Relaxed structures: Pt3NiAl4

In Pt3NiAl4, every Ni atom was replaced by Co, Cu, Rh or Ir. Each began in the structure of Pt3NiAl4, and the atoms and the lattice relaxed within its symmetry.

Pt3RhAl4 (R3), relaxed in PBEsol (VASP):
{"group": "R3", "cell": {"a": 6.857, "c": 8.394}, "sites": [["Al", "3a", 0, 0, 0.3486], ["Al", "9b", 0.1064, 0.3951, 0.5496], ["Pt", "9b", 0.0345, 0.7692, 0.1175], ["Rh", "3a", 0, 0, 0.6499]]}
